Tetragonal PdRh2 from first principles

PdRh2 was modelled from IrRh2 (I4/mmm) by replacing Ir by Pd.

Method
Our DFT code relaxed the cell in r2SCAN, with our DFT code's soft PAW datasets, plane waves to 500 eV, Gaussian smearing of 0.1 eV. A copy was also relaxed with the hybrid HSE06 (our DFT code).

Computing times, on virtual CPUs of a shared AMD EPYC server
Method | k-points | One run
r2SCAN (our DFT code) | 13×13×13 | 46 s on 1 CPU
TM (VASP) | 13×13×13 | not given
MS2 (VASP) | 13×13×13 | not given
HSE06 (our DFT code) | 11×11×11 | 40 s on 6 CPUs
One run is the wall time to compute the 3-atom cell from scratch, at fixed geometry with those k-points, plus any analysis of its bands, orbitals and charges, which differs between methods.

The plasma energy is the unscreened one, from the bands' slopes on the Fermi surface, which was sampled on a fine grid of its own, and not on the k-mesh. It is not the plasmon's energy, which is shifted by transitions between bands. Among metals that have been measured, Drude fits to optical data mostly come within 10% of such values for simple and noble metals. They are up to about 40% lower for transition metals and their compounds, and lower still for strongly correlated ones. The mean over directions is a root mean square. The resistivity is only the part that phonons cause in a perfect, ordered crystal, by the Boltzmann equation with harmonic phonons and no thermal expansion. In tests, half of 74 compounds measured 1.1 to 2 times r2SCAN's value, or 1.2 to 2.1 times PBEsol's, in part from their defects. A quarter measured more, carbides often several times as much, and a few about a third less than was computed. The mean over directions is the inverse of the mean conductivity, and is near a polycrystal's value. HSE06 tends to make a metal's bands too wide and its moments too large, so a GGA is often nearer to measurement.

Structure
The crystal is tetragonal (I4/mmm). Its primitive cell in extended XYZ format, in Å:
3
Lattice="0 -2.7119 0 -2.7119 0 0 1.356 -1.356 -5.7658" pbc="T T T"
Rh -1.356 -1.356 -1.979
Rh 0 -2.712 -3.787
Pd 0 0 0

Stability
At 0 K, r2SCAN finds no imaginary vibration in a supercell of 375 atoms. In r2SCAN it is unstable against its elements.

Properties
Property | r2SCAN | HSE06
Formation energy (eV/atom) | 0.069 | 0.083
Volume per atom (Å³) | 14.14 | 13.99
Resistivity from phonons at 300 K (mean over directions), in μΩ cm | 11.54 | n/a
Drude plasma energy (mean over directions), in eV | 7.30 | n/a

It has no band gap in r2SCAN, and the states at the Fermi level are mainly Rh d and Pd d. It has none in HSE06 either.